Relaxed structures from a DFT study of B on In's site in ZnInGaO4 (R3m)

They can include metastable forms and reference structures, such as a clean host or a free molecule. Learned potentials proposed many of the starting structures, and made any amorphous part.

A periodic cell (BGa9In8O36Zn9, charge +2), relaxed in r2SCAN:
63
Lattice="-4.966 -8.6013 0 4.966 -8.6013 0 -1.6553 -4.7785 8.5883" pbc="T T T"
Zn 1.572 -2.835 0.018
Zn 0.028 -11.511 0.105
Zn -3.248 -5.709 0.07
O 3.287 -9.625 0.273
O 0.007 -15.256 0.503
O -1.694 -12.38 0.487
O 1.635 -6.743 0.526
O 1.699 -12.378 0.605
O -0.023 -9.575 0.562
O -3.358 -9.53 0.585
O -1.619 -6.78 0.553
O -0.078 -3.834 0.585
Ga 3.297 -9.548 2.124
O -1.729 -14.313 2.416
O 1.717 -14.307 2.407
O -0.128 -17.186 2.483
Ga -0.016 -15.234 2.484
Ga -1.695 -12.409 2.494
O -0.009 -11.497 2.483
O -3.35 -11.435 2.531
Ga -0.021 -9.591 2.524
Ga -1.664 -6.731 2.522
Ga 1.637 -6.727 2.501
Ga 1.692 -12.394 2.568
Ga -3.444 -9.538 2.567
O 1.714 -8.68 2.566
O -0.012 -5.743 2.56
Ga -0.029 -3.807 2.555
O 3.337 -11.307 2.699
O -1.737 -8.675 2.671
O 0.038 -15.007 4.316
O -1.663 -12.409 4.433
O -3.321 -15.377 4.473
O -4.968 -12.416 4.529
O 1.721 -12.381 4.489
O 0.015 -9.579 4.472
O -1.706 -6.734 4.502
O -3.645 -9.567 4.632
O -0.89 -17.258 5.411
In -1.611 -14.388 5.398
In -1.721 -8.664 5.449
In 1.611 -14.37 5.488
In 0.028 -11.501 5.507
In -0.024 -5.771 5.524
In -3.248 -11.576 5.582
In 3.385 -11.482 5.623
In 1.527 -8.568 5.625
B -4.47 -9.091 5.822
O -1.553 -16.421 6.478
O -0.015 -13.399 6.547
O 1.77 -10.459 6.537
O -3.631 -8.057 6.473
O -3.276 -13.504 6.575
O -1.616 -10.527 6.571
O -4.754 -10.368 6.623
O -0.124 -7.661 6.625
O -1.676 -4.81 6.571
Zn -3.336 -7.755 8.394
Zn -3.346 -13.442 8.54
Zn -0.092 -13.383 8.466
Zn -6.593 -13.33 8.511
Zn -1.667 -10.531 8.559
Zn 1.623 -10.498 8.583

A periodic cell (BGa9In8O36Zn9, charge +2), relaxed in r2SCAN:
63
Lattice="-4.966 -8.6013 0 4.966 -8.6013 0 -1.6553 -4.7785 8.5883" pbc="T T T"
Zn -1.678 -8.545 0.038
Zn -0.019 -5.696 0.038
Zn 3.341 -11.435 0.102
O 0.008 -15.204 0.251
O 0.006 -9.594 0.497
O -3.352 -9.545 0.509
O -1.644 -12.427 0.575
O 1.678 -12.426 0.617
O 3.262 -9.483 0.616
O 1.667 -6.707 0.562
O -1.738 -6.587 0.562
O 0.074 -3.798 0.644
Ga 0.001 -15.252 2.096
O -0.021 -17.078 2.42
Ga -3.348 -9.457 2.433
O -1.67 -8.571 2.405
O -0.003 -11.464 2.547
Ga -0.036 -9.563 2.503
Ga -1.675 -6.657 2.546
Ga 1.672 -6.679 2.532
O 0.016 -5.716 2.521
O -1.56 -14.377 2.606
Ga -1.648 -12.409 2.551
Ga 1.637 -12.435 2.569
O 3.301 -11.42 2.581
Ga 3.326 -9.496 2.551
Ga 0.03 -3.775 2.573
O 1.535 -14.397 2.687
O -3.275 -11.344 2.665
O 1.632 -8.606 2.676
O -3.263 -15.24 4.509
O -1.709 -12.455 4.503
O 1.619 -12.481 4.504
O -4.963 -12.367 4.516
O -0.151 -9.559 4.467
O -3.452 -9.263 4.489
O -1.61 -6.685 4.473
O -1.541 -18.094 4.568
O 0.542 -16.867 4.978
In 1.583 -8.619 5.368
In -0.067 -11.489 5.49
In 3.243 -11.481 5.51
In -3.362 -11.381 5.508
B -0.587 -17.533 5.638
In 1.743 -14.39 5.605
In -1.748 -14.328 5.64
In 0.007 -5.702 5.568
In -1.633 -8.531 5.701
O -0.158 -18.733 6.416
O -1.374 -16.49 6.385
O -0.024 -13.522 6.508
O 1.573 -10.49 6.497
O -1.739 -10.513 6.616
O 0.161 -7.618 6.603
O -1.61 -4.693 6.578
O -3.337 -13.298 6.653
O -2.842 -7.359 6.874
Zn 0.043 -18.984 8.38
Zn 1.562 -10.448 8.436
Zn -1.611 -16.301 8.53
Zn -4.951 -16.225 8.55
Zn -0.013 -13.392 8.521
Zn 3.257 -13.438 8.495

A periodic cell (BGa9In8O36Zn9, charge +3, atomic moments summing to 0.9 μB), relaxed in r2SCAN:
63
Lattice="-4.966 -8.6013 0 4.966 -8.6013 0 -1.6553 -4.7785 8.5883" pbc="T T T"
Zn 3.302 -11.427 0.097
Zn -0.008 -11.445 0.267
O 0.007 -15.202 0.441
O -1.699 -12.378 0.47
O 1.662 -12.4 0.517
O -3.333 -9.575 0.483
O -0.012 -9.497 0.548
O 3.259 -9.53 0.53
O -1.703 -6.705 0.526
O 1.641 -6.716 0.521
O -0.04 -3.828 0.546
O -0.009 -17.124 2.356
Ga -0.003 -15.227 2.405
O -0.017 -11.472 2.393
Ga -3.398 -9.548 2.442
O -1.688 -14.301 2.459
O 1.658 -14.288 2.511
Ga -1.708 -12.39 2.466
Ga 1.662 -12.39 2.524
Ga -0.049 -9.555 2.505
Ga 3.372 -9.509 2.5
Ga -1.693 -6.705 2.498
Ga 1.658 -6.708 2.485
O -0.007 -5.782 2.522
Ga -0.016 -3.847 2.529
O -3.356 -11.437 2.553
O 3.318 -11.403 2.562
O -1.749 -8.634 2.602
O 1.686 -8.653 2.716
O -0.007 -15.169 4.373
O -1.644 -12.349 4.406
O -0.103 -9.632 4.421
O -3.231 -15.334 4.517
O -4.998 -12.484 4.488
O 1.618 -12.33 4.454
O -1.724 -6.724 4.487
O -1.28 -18.011 4.64
O -3.704 -9.532 4.552
B 0.03 -17.947 5.346
In 1.574 -8.679 5.292
In 1.631 -14.258 5.41
In -1.628 -14.241 5.352
In -1.763 -8.656 5.402
In -3.315 -11.551 5.481
In 3.291 -11.513 5.533
In -0.035 -11.443 5.585
In -0.025 -5.79 5.555
O 0.088 -16.608 6.113
O -4.953 -10.391 6.423
O -0.035 -13.401 6.538
O 1.684 -10.425 6.515
O -0.048 -7.732 6.504
O -3.271 -13.448 6.552
O -1.749 -10.488 6.56
O -3.581 -7.684 6.563
O -1.707 -4.808 6.583
Zn -3.355 -13.377 8.514
Zn -0.012 -13.377 8.491
Zn -4.947 -10.456 8.478
Zn 1.619 -10.476 8.515
Zn -0.063 -7.646 8.469
Zn 3.283 -13.339 8.557
Zn -1.694 -10.524 8.555

A periodic cell (BGa9In8O36Zn9, charge +3, atomic moments summing to 0.9 μB), relaxed in r2SCAN:
63
Lattice="-4.966 -8.6013 0 4.966 -8.6013 0 -1.6553 -4.7785 8.5883" pbc="T T T"
Zn 0.023 -11.436 0.028
Zn -1.653 -8.595 0.011
Zn -0.029 -5.735 0.032
Zn 1.594 -2.89 0.072
Zn 1.589 -14.319 0.164
O 3.27 -9.617 0.302
O -0.041 -15.325 0.544
O -1.633 -12.459 0.486
O -3.332 -9.538 0.531
O 1.657 -12.431 0.635
O 0.032 -9.519 0.575
O -1.721 -6.667 0.556
O 1.673 -6.694 0.574
O -0.146 -3.803 0.584
Ga 3.295 -9.588 2.148
O -3.334 -11.516 2.396
O -0.09 -17.291 2.517
Ga -1.66 -12.439 2.48
O -0.033 -11.442 2.485
Ga -3.337 -9.59 2.467
O -1.667 -8.615 2.515
O -0.021 -5.764 2.528
Ga -0.038 -3.829 2.539
Ga -0.054 -15.397 2.553
O -1.636 -14.369 2.637
O 1.563 -14.39 2.592
Ga 1.592 -12.423 2.565
Ga 0.015 -9.541 2.555
Ga -1.696 -6.712 2.553
Ga 1.659 -6.717 2.553
O 1.768 -8.658 2.65
O 3.268 -11.35 2.781
O -1.675 -12.373 4.435
O -3.263 -9.656 4.399
O -3.339 -15.327 4.547
O 1.563 -12.451 4.472
O -4.953 -12.426 4.496
O 0.007 -9.505 4.507
O -1.728 -6.709 4.53
O -0.093 -15.565 4.653
O -0.287 -17.959 5.365
In 3.262 -11.577 5.398
In -1.708 -14.253 5.46
In 1.591 -14.331 5.522
In -3.291 -11.485 5.529
In -0.038 -11.412 5.513
In -1.742 -8.607 5.511
In -0.041 -5.75 5.582
In 1.583 -8.512 5.674
B -0.103 -16.491 5.823
O -5.09 -10.308 6.434
O 1.186 -16.32 6.499
O -0.051 -13.337 6.525
O 1.793 -10.445 6.466
O -1.388 -16.231 6.565
O -3.343 -13.358 6.617
O -1.703 -10.469 6.627
O -1.709 -4.777 6.554
O -0.108 -7.648 6.676
Zn 1.568 -16.347 8.424
Zn -0.063 -13.333 8.462
Zn 1.659 -10.531 8.505
Zn -1.629 -4.776 8.492

A periodic cell (BGa9In8O36Zn9, charge +3, net moment 1 μB), relaxed in HSE06:
63
Lattice="-4.966 -8.6013 0 4.966 -8.6013 0 -1.6553 -4.7785 8.5883" pbc="T T T"
Zn -1.706 -8.556 0.034
Zn -0.014 -5.727 0.012
Zn 3.332 -11.445 0.107
O 0.029 -15.191 0.248
Zn 0.045 -11.449 0.16
O -1.653 -12.406 0.544
O 1.698 -6.692 0.541
O 1.688 -12.438 0.595
O -3.347 -9.555 0.556
O 0.008 -9.497 0.554
O 3.299 -9.506 0.565
O -1.729 -6.624 0.574
O 0.038 -3.813 0.585
Ga 0.006 -15.215 2.086
O -0.014 -17.032 2.438
Ga -1.655 -12.401 2.51
Ga 1.658 -12.42 2.548
O 0.006 -11.448 2.465
O 3.322 -11.43 2.543
Ga -3.389 -9.498 2.511
Ga -0.024 -9.529 2.519
Ga 3.366 -9.509 2.506
Ga -1.694 -6.683 2.536
Ga 1.701 -6.686 2.51
O 0.018 -5.768 2.518
Ga 0.022 -3.822 2.537
O -1.56 -14.352 2.591
O -3.298 -11.404 2.623
O -1.722 -8.604 2.557
O 1.537 -14.372 2.695
O 1.696 -8.613 2.707
O -1.307 -18.147 4.517
O -3.219 -15.256 4.513
O -4.966 -12.455 4.485
O -1.649 -12.411 4.467
O 1.639 -12.412 4.477
O -0.075 -9.551 4.451
O -1.685 -6.698 4.493
O -3.723 -9.43 4.564
B -0.049 -17.903 5.281
In 1.676 -8.613 5.346
In -3.319 -11.454 5.457
In 3.302 -11.497 5.503
In -0.021 -11.437 5.504
In 0.004 -5.75 5.546
In 1.729 -14.285 5.551
In -1.758 -14.212 5.621
In -1.681 -8.595 5.551
O -0.162 -16.451 5.775
O -4.99 -10.295 6.376
O -1.374 -16.219 6.488
O 0.004 -13.457 6.489
O 1.668 -10.44 6.457
O 0.064 -7.661 6.546
O -3.362 -13.307 6.637
O -1.712 -10.495 6.564
O -1.63 -4.749 6.575
O -3.147 -7.486 6.721
Zn -4.899 -10.39 8.365
Zn 1.597 -10.428 8.419
Zn 0.009 -13.373 8.521
Zn 0.004 -7.623 8.525
Zn -1.658 -4.792 8.519

A periodic cell (BGa9In8O36Zn9, charge +2), relaxed in HSE06:
63
Lattice="-4.966 -8.6013 0 4.966 -8.6013 0 -1.6553 -4.7785 8.5883" pbc="T T T"
Zn -0.007 -5.741 0.018
Zn 1.622 -2.888 0.033
Zn 1.612 -14.334 0.064
Zn -0.06 -11.442 0.091
O 3.265 -9.671 0.259
O -0.007 -15.352 0.551
O -1.73 -12.518 0.621
O 1.635 -12.442 0.599
O -3.285 -9.566 0.559
O 0.017 -9.478 0.632
O -1.694 -6.685 0.565
O 1.683 -6.732 0.564
O -0.093 -3.794 0.584
Ga 3.277 -9.632 2.098
O -0.1 -17.339 2.423
Ga -0.009 -15.436 2.549
Ga -1.667 -12.475 2.549
Ga 1.611 -12.446 2.539
O -0.028 -11.469 2.495
Ga -3.33 -9.558 2.498
Ga -1.657 -6.704 2.532
Ga 1.686 -6.736 2.547
O 0.019 -5.74 2.482
Ga -0.03 -3.811 2.532
O 1.592 -14.396 2.583
O -3.326 -11.45 2.609
Ga 0.033 -9.551 2.559
O 1.787 -8.676 2.615
O -1.663 -8.627 2.619
O -1.587 -14.424 2.681
O 3.262 -11.379 2.704
O -3.357 -15.336 4.489
O 1.61 -12.478 4.469
O -5.001 -12.395 4.486
O -1.666 -12.446 4.48
O 0.093 -9.557 4.509
O -3.437 -9.343 4.518
O -1.641 -6.673 4.483
O 0.125 -15.806 4.577
B 0.631 -17.006 5.296
In 1.632 -14.408 5.496
In 3.27 -11.597 5.506
In -0.011 -11.484 5.518
In -3.303 -11.426 5.463
In -1.592 -8.617 5.46
In -1.713 -14.377 5.558
In 0.005 -5.736 5.569
O -0.521 -17.844 5.768
In 1.606 -8.517 5.758
O -3.461 -7.859 6.389
O -0.014 -13.44 6.494
O 1.757 -10.512 6.517
O -5.031 -10.428 6.516
O -3.383 -13.261 6.579
O -1.658 -10.508 6.57
O -1.698 -4.83 6.571
O -0.129 -7.634 6.658
O -2.081 -15.948 6.831
Zn -3.4 -7.804 8.365
Zn -3.296 -13.384 8.538
Zn -0.065 -13.377 8.453
Zn -1.612 -4.818 8.515
Zn 1.677 -10.56 8.556

A periodic cell (BGa9In8O36Zn9), relaxed in HSE06:
63
Lattice="-4.966 -8.6013 0 4.966 -8.6013 0 -1.6553 -4.7785 8.5883" pbc="T T T"
Zn -0.003 -17.201 0.009
Zn 0.019 -11.48 0.036
Zn 1.663 -14.315 0.06
Zn 3.296 -11.486 0.057
O 0.016 -15.274 0.534
O -1.639 -12.411 0.513
O -3.296 -9.566 0.529
O -0.005 -9.579 0.512
O 3.303 -9.581 0.533
O -1.642 -6.673 0.516
O 1.628 -6.673 0.539
O -0.009 -3.843 0.516
O 1.65 -12.422 0.613
O 0.001 -17.203 2.442
O -1.684 -14.334 2.444
O -3.324 -11.512 2.446
O -1.623 -8.566 2.447
O 1.641 -8.575 2.439
Ga 0.005 -15.293 2.542
O 1.7 -14.344 2.47
Ga -1.656 -12.428 2.505
O -0.001 -11.467 2.49
O 3.341 -11.503 2.471
Ga -3.305 -9.56 2.512
Ga 0.004 -9.554 2.504
Ga 3.315 -9.56 2.54
Ga -1.645 -6.69 2.518
Ga 1.656 -6.689 2.514
Ga 0.006 -3.83 2.517
Ga 1.663 -12.428 2.558
O 0.001 -5.734 2.602
O 0.003 -15.094 4.391
O -1.647 -12.426 4.445
O -3.143 -9.653 4.363
O 3.138 -9.658 4.389
O 0.007 -9.562 4.445
O -3.261 -15.32 4.527
O -4.968 -12.372 4.537
O 1.656 -12.425 4.473
O -1.701 -6.714 4.538
In 1.594 -14.354 5.509
In -1.594 -14.345 5.486
In 0.001 -11.468 5.514
In -3.29 -11.41 5.466
In 3.296 -11.405 5.507
In -1.693 -8.648 5.464
In 1.695 -8.648 5.487
In -0.002 -5.732 5.573
B 0 -17.202 6.534
O 0.004 -18.62 6.616
O -1.228 -16.494 6.608
O 1.229 -16.495 6.617
O -3.285 -13.361 6.565
O -0.004 -13.372 6.606
O -1.658 -10.509 6.57
O 1.648 -10.511 6.606
O -0.002 -7.675 6.565
O -1.683 -4.761 6.588
Zn -1.654 -10.513 8.524
Zn -3.304 -13.373 8.556
Zn -0.002 -13.374 8.584
Zn 1.649 -10.515 8.583
Zn -0.002 -7.656 8.557

A periodic cell (BGa9In8O36Zn9, charge +1, net moment 1 μB), relaxed in HSE06:
63
Lattice="-4.966 -8.6013 0 4.966 -8.6013 0 -1.6553 -4.7785 8.5883" pbc="T T T"
Zn 0.028 -11.485 0.035
Zn -3.297 -5.727 0.081
Zn -1.654 -2.882 0.082
O -3.325 -9.549 0.432
O 0.009 -15.278 0.535
O -1.638 -12.404 0.529
O -0.009 -9.582 0.528
O 3.303 -9.572 0.534
O -1.632 -6.697 0.529
O 1.631 -6.676 0.545
O 0.018 -3.839 0.529
O 1.665 -12.43 0.601
Ga -3.348 -9.535 2.335
O 0.002 -17.203 2.474
Ga 0.001 -15.283 2.536
O -1.686 -14.32 2.459
O 1.706 -14.349 2.468
Ga -1.65 -12.414 2.513
O 0.008 -11.472 2.5
O 3.349 -11.503 2.467
O -3.312 -11.442 2.47
Ga -0.006 -9.565 2.513
Ga 3.304 -9.56 2.535
O -1.678 -8.611 2.47
O 1.627 -8.581 2.458
Ga -1.649 -6.707 2.531
Ga 1.657 -6.69 2.517
Ga 0.019 -3.818 2.531
Ga 1.671 -12.432 2.551
O -0.004 -5.731 2.619
O 0.012 -15.108 4.389
O 3.157 -9.658 4.388
O -3.183 -9.629 4.35
O -3.252 -15.325 4.529
O -4.939 -12.356 4.546
O -1.676 -12.39 4.462
O 1.653 -12.422 4.464
O -0.041 -9.555 4.462
O -1.7 -6.747 4.546
In -1.58 -14.357 5.47
In 1.596 -14.345 5.488
In 0.003 -11.469 5.514
In 3.29 -11.41 5.489
In 1.711 -8.654 5.469
In 0.006 -5.736 5.544
In -3.301 -11.476 5.583
In -1.644 -8.604 5.584
B 0.034 -17.22 6.54
O -1.681 -4.761 6.548
O -1.182 -16.517 6.624
O -3.273 -13.401 6.571
O -0.008 -13.372 6.598
O -1.687 -10.494 6.577
O 1.646 -10.507 6.599
O -4.909 -10.042 6.588
O -3.687 -7.927 6.589
O 0.038 -7.665 6.571
Zn -3.284 -13.384 8.544
Zn 3.265 -13.353 8.53
Zn 0.017 -7.666 8.544
Zn -0.012 -13.374 8.58
Zn -1.65 -10.516 8.554
Zn 1.644 -10.506 8.58

A periodic cell (BGa9In8O36Zn9, charge +4), relaxed in HSE06:
63
Lattice="-4.966 -8.6013 0 4.966 -8.6013 0 -1.6553 -4.7785 8.5883" pbc="T T T"
Zn -1.694 -8.561 0.033
Zn 3.295 -11.452 0.188
Zn 0.042 -11.448 0.2
O 0.029 -15.197 0.256
O -1.659 -12.405 0.533
O -3.336 -9.565 0.53
O 3.305 -9.518 0.531
O 1.686 -6.686 0.544
O 1.677 -12.466 0.619
O 0.022 -9.487 0.56
O -1.718 -6.634 0.593
O -0.005 -3.822 0.563
Ga 0.008 -15.219 2.097
O 0.006 -17.044 2.43
Ga -1.662 -12.409 2.5
O -0.003 -11.45 2.453
O 3.331 -11.405 2.53
Ga -3.378 -9.523 2.461
Ga -0.013 -9.529 2.504
Ga 3.388 -9.493 2.492
Ga -1.702 -6.692 2.544
Ga 1.704 -6.69 2.511
Ga 0.016 -3.832 2.543
O -1.568 -14.359 2.589
Ga 1.653 -12.413 2.555
O -3.311 -11.424 2.587
O -1.724 -8.61 2.579
O 0.013 -5.782 2.574
O 1.532 -14.372 2.735
O 1.724 -8.613 2.713
O -0.064 -9.555 4.428
O -4.973 -12.453 4.495
O -1.639 -12.41 4.457
O 1.658 -12.343 4.463
O -1.732 -6.729 4.542
O -1.243 -18.083 4.562
O -3.196 -15.28 4.561
O -3.682 -9.477 4.56
B 0.018 -18 5.263
In 1.639 -8.617 5.335
In 1.732 -14.201 5.49
In -3.298 -11.499 5.465
In 3.315 -11.477 5.519
In -0.018 -11.412 5.501
In -1.696 -8.625 5.476
In -1.739 -14.194 5.622
In 0.004 -5.752 5.557
O 0.023 -16.437 5.866
O -4.944 -10.322 6.389
O 0.025 -13.394 6.463
O -1.723 -10.464 6.546
O 1.689 -10.405 6.452
O -0.01 -7.677 6.529
O -1.151 -16.095 6.581
O 1.233 -16.101 6.56
O -3.35 -13.325 6.64
O -1.642 -4.753 6.567
Zn -4.896 -10.418 8.394
Zn 1.599 -10.431 8.424
Zn 0.019 -13.361 8.504
Zn -0.014 -7.644 8.514
Zn -1.646 -4.79 8.51
Zn -1.672 -10.511 8.586

A periodic cell (BGa9In8O36Zn9, charge +4), relaxed in DD-RSH-CAM:
63
Lattice="-4.966 -8.6013 0 4.966 -8.6013 0 -1.6553 -4.7785 8.5883" pbc="T T T"
Zn -1.691 -8.559 0.04
Zn -0.015 -5.728 0.007
Zn 3.29 -11.451 0.217
Zn 0.045 -11.448 0.225
O 0.028 -15.195 0.266
O -1.66 -12.405 0.544
O -3.333 -9.562 0.536
O 3.305 -9.516 0.544
O 1.676 -12.466 0.636
O 0.022 -9.487 0.58
O 1.685 -6.686 0.553
O -1.715 -6.633 0.601
O -0.005 -3.821 0.579
Ga 0.006 -15.222 2.097
O 0.008 -17.049 2.415
Ga -1.666 -12.411 2.501
O -0.004 -11.451 2.457
O 3.33 -11.405 2.526
Ga -3.379 -9.523 2.458
Ga -0.013 -9.528 2.507
Ga 3.391 -9.491 2.494
Ga -1.703 -6.691 2.546
Ga 1.704 -6.69 2.513
Ga 0.019 -3.832 2.547
O -1.57 -14.361 2.576
Ga 1.651 -12.418 2.56
O -3.312 -11.422 2.58
O -1.727 -8.608 2.582
O 0.013 -5.784 2.577
O 1.532 -14.375 2.716
O 1.728 -8.612 2.716
O -0.063 -9.554 4.42
O -4.971 -12.453 4.492
O -1.643 -12.413 4.453
O 1.66 -12.352 4.458
O -1.738 -6.726 4.543
O -1.234 -18.091 4.56
O -3.194 -15.282 4.563
O -3.688 -9.488 4.56
B 0.019 -18.008 5.261
In 1.626 -8.616 5.326
In 1.737 -14.197 5.505
In -3.296 -11.497 5.461
In 3.314 -11.475 5.504
In -0.019 -11.413 5.484
In -1.688 -8.625 5.464
In -1.742 -14.191 5.622
In 0.005 -5.747 5.553
O 0.027 -16.453 5.874
O 0.023 -13.388 6.448
O 1.687 -10.404 6.435
O -4.945 -10.332 6.373
O 1.215 -16.1 6.545
O -1.72 -10.46 6.526
O -0.015 -7.67 6.518
O -1.131 -16.085 6.569
O -3.348 -13.324 6.632
O -1.638 -4.747 6.562
Zn -4.9 -10.417 8.4
Zn 1.603 -10.431 8.423
Zn 0.018 -13.361 8.512
Zn -0.014 -7.643 8.522
Zn -1.645 -4.784 8.516

A periodic cell (BGa9In8O36Zn9, charge +2), relaxed in DD-RSH-CAM:
63
Lattice="-4.966 -8.6013 0 4.966 -8.6013 0 -1.6553 -4.7785 8.5883" pbc="T T T"
Zn -0.001 -5.744 0.021
Zn 1.619 -2.886 0.038
Zn 1.618 -14.328 0.087
Zn -0.068 -11.443 0.095
O 3.262 -9.662 0.27
O -0.003 -15.352 0.549
O -1.73 -12.513 0.641
O 1.633 -12.436 0.609
O -3.292 -9.57 0.571
O 0.013 -9.49 0.633
O -1.685 -6.68 0.577
O 1.679 -6.73 0.576
O -0.086 -3.805 0.591
Ga 3.277 -9.626 2.103
O -0.099 -17.336 2.413
Ga -0.004 -15.438 2.545
Ga 1.614 -12.44 2.544
O -0.029 -11.472 2.515
Ga -3.331 -9.556 2.502
Ga -1.654 -6.704 2.536
O 0.021 -5.736 2.5
Ga -0.035 -3.808 2.537
O 1.593 -14.393 2.567
Ga -1.67 -12.477 2.559
O -3.332 -11.448 2.606
Ga 0.029 -9.55 2.555
O 1.777 -8.674 2.588
O -1.662 -8.624 2.588
Ga 1.686 -6.737 2.556
O -1.584 -14.433 2.656
O 3.261 -11.382 2.659
O -3.354 -15.333 4.494
O -1.678 -12.459 4.482
O 1.621 -12.472 4.472
O -5.016 -12.385 4.489
O 0.087 -9.552 4.505
O -3.412 -9.342 4.518
O -1.641 -6.679 4.476
O 0.164 -15.812 4.575
B 0.659 -17.011 5.293
In 1.628 -14.412 5.476
In 3.268 -11.607 5.544
In -0.017 -11.489 5.495
In -3.308 -11.432 5.462
In -1.588 -8.618 5.467
In -0.008 -5.735 5.548
In -1.739 -14.368 5.595
O -0.48 -17.842 5.77
In 1.591 -8.511 5.766
O -3.438 -7.861 6.38
O -0.019 -13.444 6.477
O -1.657 -10.52 6.549
O 1.751 -10.507 6.505
O -5.02 -10.416 6.494
O -3.401 -13.264 6.574
O -0.13 -7.632 6.647
O -1.702 -4.84 6.564
O -2.093 -15.955 6.831
Zn -3.396 -7.793 8.377
Zn -0.063 -13.378 8.455
Zn -1.618 -4.824 8.518
Zn -3.308 -13.382 8.553
Zn 1.672 -10.558 8.573

A periodic cell (BGa9In8O36Zn9), relaxed in DD-RSH-CAM:
63
Lattice="-4.966 -8.6013 0 4.966 -8.6013 0 -1.6553 -4.7785 8.5883" pbc="T T T"
Zn -0.005 -17.2 0.014
Zn 1.663 -14.309 0.082
Zn 0.024 -11.483 0.057
Zn 3.291 -11.49 0.079
O 0.014 -15.275 0.548
O -1.64 -12.412 0.526
O -3.297 -9.565 0.539
O -0.004 -9.577 0.525
O 3.304 -9.578 0.547
O -1.639 -6.673 0.527
O 1.629 -6.674 0.542
O -0.007 -3.845 0.527
O 1.65 -12.422 0.635
O -1.689 -14.333 2.441
O -3.325 -11.515 2.443
O -1.621 -8.564 2.444
O 1.637 -8.572 2.437
O 0.001 -17.203 2.453
Ga 0.003 -15.291 2.541
O 1.705 -14.344 2.468
Ga -1.657 -12.428 2.507
O -0.003 -11.466 2.486
O 3.343 -11.507 2.469
Ga -3.302 -9.561 2.51
Ga 0.003 -9.553 2.507
Ga 3.312 -9.56 2.54
Ga -1.644 -6.691 2.519
Ga 1.655 -6.689 2.511
Ga 0.007 -3.831 2.518
Ga 1.663 -12.428 2.563
O 0.001 -5.734 2.596
O -3.107 -9.674 4.349
O 0.002 -15.052 4.377
O -1.645 -12.425 4.443
O 3.103 -9.678 4.374
O 0.007 -9.564 4.442
O -3.258 -15.323 4.525
O -4.967 -12.368 4.537
O 1.652 -12.423 4.471
O -1.703 -6.718 4.538
In -3.283 -11.413 5.448
In -1.688 -8.653 5.447
In -1.596 -14.339 5.469
In 1.595 -14.349 5.491
In 0 -11.467 5.507
In 3.291 -11.408 5.489
In 1.689 -8.652 5.47
In -0.002 -5.731 5.567
O 0.002 -18.612 6.632
B -0.001 -17.202 6.552
O -1.222 -16.497 6.625
O 1.222 -16.498 6.633
O -3.286 -13.361 6.553
O -0.004 -13.371 6.591
O -1.656 -10.511 6.557
O 1.647 -10.513 6.592
O -0.002 -7.674 6.553
O -1.683 -4.761 6.575
Zn -1.655 -10.513 8.522
Zn -3.301 -13.373 8.561
Zn -0.003 -13.376 8.584
Zn 1.651 -10.512 8.583
Zn -0.001 -7.657 8.561

A periodic cell (BGa9In8O36Zn9, charge +1, net moment 1 μB), relaxed in DD-RSH-CAM:
63
Lattice="-4.966 -8.6013 0 4.966 -8.6013 0 -1.6553 -4.7785 8.5883" pbc="T T T"
Zn 1.669 -14.323 0.103
Zn 0.034 -11.488 0.054
Zn 3.307 -11.486 0.103
O -3.323 -9.55 0.435
O 0.008 -15.279 0.546
O -1.638 -12.406 0.539
O -0.007 -9.581 0.538
O 3.304 -9.569 0.546
O -1.631 -6.697 0.539
O 0.019 -3.84 0.539
O 1.665 -12.43 0.621
O 1.632 -6.676 0.551
Ga -3.345 -9.536 2.324
O 0.007 -17.206 2.472
Ga 0 -15.283 2.534
O -1.689 -14.319 2.458
O 1.708 -14.349 2.471
Ga -1.654 -12.413 2.512
O 0.004 -11.47 2.5
O 3.349 -11.506 2.47
O -3.313 -11.442 2.463
Ga -0.008 -9.562 2.512
Ga 3.304 -9.56 2.534
O -1.679 -8.61 2.462
O 1.625 -8.579 2.458
Ga -1.649 -6.709 2.532
Ga 1.656 -6.69 2.515
Ga 0.021 -3.817 2.532
Ga 1.669 -12.431 2.554
O -0.004 -5.731 2.617
O -3.159 -9.644 4.342
O 0.011 -15.077 4.377
O 3.129 -9.673 4.377
O -3.25 -15.326 4.528
O -4.935 -12.353 4.546
O -1.678 -12.387 4.458
O 1.648 -12.419 4.46
O -0.044 -9.555 4.458
O -1.701 -6.751 4.547
In -1.58 -14.351 5.457
In 1.596 -14.338 5.474
In -0.001 -11.466 5.506
In 3.284 -11.414 5.475
In 1.705 -8.658 5.457
In 0.005 -5.736 5.541
In -3.296 -11.482 5.582
In -1.636 -8.605 5.584
O -1.682 -4.761 6.535
B 0.039 -17.223 6.551
O -1.173 -16.522 6.635
O -3.275 -13.398 6.56
O -0.008 -13.368 6.583
O -1.688 -10.493 6.566
O 1.642 -10.509 6.583
O -4.906 -10.04 6.598
O -3.687 -7.932 6.598
O 0.035 -7.664 6.56
Zn -3.281 -13.383 8.547
Zn 3.267 -13.354 8.531
Zn 0.018 -7.669 8.547
Zn -0.011 -13.375 8.581
Zn -1.651 -10.515 8.556
Zn 1.646 -10.505 8.581
